Tetragonal Ca2SnGeP4 from first principles

This crystal was modelled from Cd2SnGeP4 (I-4) by replacing Cd by Ca.

How was it computed?
The geometry is from r2SCAN (our DFT code, 500 eV cutoff) under symmetry constraints. Values from the hybrid HSE06 (our DFT code) and PBEsol (our DFT code) follow a separate relaxation.

Computing times, on virtual CPUs of a shared AMD EPYC server
Method | k-points | One run
r2SCAN (our DFT code) | 9×9×9 | 3.5 min on 1 CPU
PBEsol (our DFT code) | 9×9×9 | 1.9 min on 1 CPU
SCAN (VASP) | 9×9×9 | not given
mBEEF (VASP) | 9×9×9 | not given
HSE06 (our DFT code) | 9×9×9 | 78 s on 16 CPUs
One run is the wall time to compute the 8-atom cell from scratch, at fixed geometry with those k-points, plus any analysis of its bands, orbitals and charges, which differs between methods.

The cell's proportions changed by 57% as it relaxed. A machine-learned potential finds that this structure, once disturbed, distorts and gains at least 30 meV per atom. The formation energy's elemental references include orthorhombic P.

Where are the atoms?
The crystal is tetragonal (I-4). Its primitive cell in POSCAR format:
Ca2SnGeP4
1.0
-4.3687 3.3791 -3.3791
-4.3687 -3.3791 3.3791
4.3687 3.3791 3.3791
P Ge Ca Sn
4 1 2 1
Direct
0.4365 0.8949 0.0696
0.1051 0.1747 0.5417
0.8253 0.367 0.9304
0.633 0.5635 0.4583
0.75 0.25 0.5
0 0 0
0.25 0.75 0.5
0.5 0.5 0

What does the calculation predict?
Property | Method and value
Band gap (eV) | r2SCAN gives 1.26, HSE06 gives 1.72, PBEsol gives 0.75
Formation energy (eV/atom) | r2SCAN gives −0.613, HSE06 gives −0.566, PBEsol gives −0.504
Volume per atom (Å³) | r2SCAN gives 24.94, HSE06 gives 25.03, PBEsol gives 24.01
Harmonic-mean electron mass (m_e) | r2SCAN gives 1.190, HSE06 gives 1.176, PBEsol gives 1.356
Harmonic-mean hole mass (m_e) | r2SCAN gives 0.44, HSE06 gives 0.41, PBEsol gives 0.36

In r2SCAN the gap is indirect; the valence edge is mainly P p; the conduction edge is mainly P p and Ge s.

What is known of its stability?
At 0 K, r2SCAN finds no imaginary vibration at the zone centre, though PBEsol finds it unstable against strain.